Relaxed structures: Ca2LaRuO6

In Ca2LaRuO6, one Ru atom in 4 was replaced by Co or Re. All runs used one cell of 40 atoms, in which the atoms and the lattice relaxed.

Co substituting for Ru in Ca2LaRuO6 (R-3), 1 in 4, spin-polarized, relaxed in r2SCAN (VASP):
{"group": "R-3", "cell": {"a": 11.797, "c": 13.757}, "sites": [["Ca", "6c", 0, 0, 0.2843], ["Ca", "18f", 0.0048, 0.5025, 0.2743], ["Co", "3b", 0, 0, 0.5], ["La", "3a", 0, 0, 0], ["La", "9e", 0, 0.5, 0], ["O", "18f", 0.0148, 0.6409, 0.416], ["O", "18f", 0.0223, 0.141, 0.421], ["O", "18f", 0.0258, 0.2057, 0.75], ["O", "18f", 0.0394, 0.8452, 0.9176], ["Ru", "9d", 0, 0.5, 0.5]]}

Co substituting for Ru in Ca2LaRuO6 (R-3), 1 in 4, spin-polarized, relaxed in PBEsol (VASP):
{"group": "R-3", "cell": {"a": 11.722, "c": 13.647}, "sites": [["Ca", "6c", 0, 0, 0.2883], ["Ca", "18f", 0.0086, 0.5051, 0.2734], ["Co", "3b", 0, 0, 0.5], ["La", "3a", 0, 0, 0], ["La", "9e", 0, 0.5, 0], ["O", "18f", 0.0129, 0.6395, 0.4154], ["O", "18f", 0.0259, 0.1442, 0.4207], ["O", "18f", 0.0267, 0.2056, 0.75], ["O", "18f", 0.0387, 0.8442, 0.9173], ["Ru", "9d", 0, 0.5, 0.5]]}

Re substituting for Ru in Ca2LaRuO6 (R-3), 1 in 4, spin-polarized, relaxed in PBEsol (VASP):
{"group": "R-3", "cell": {"a": 11.783, "c": 13.809}, "sites": [["Ca", "6c", 0, 0, 0.2664], ["Ca", "18f", 0.0044, 0.5034, 0.7174], ["La", "3a", 0, 0, 0], ["La", "9e", 0, 0.5, 0], ["O", "18f", 0.0103, 0.1364, 0.418], ["O", "18f", 0.0156, 0.6429, 0.4157], ["O", "18f", 0.0239, 0.2061, 0.7486], ["O", "18f", 0.0392, 0.8498, 0.9154], ["Re", "3b", 0, 0, 0.5], ["Ru", "9d", 0, 0.5, 0.5]]}
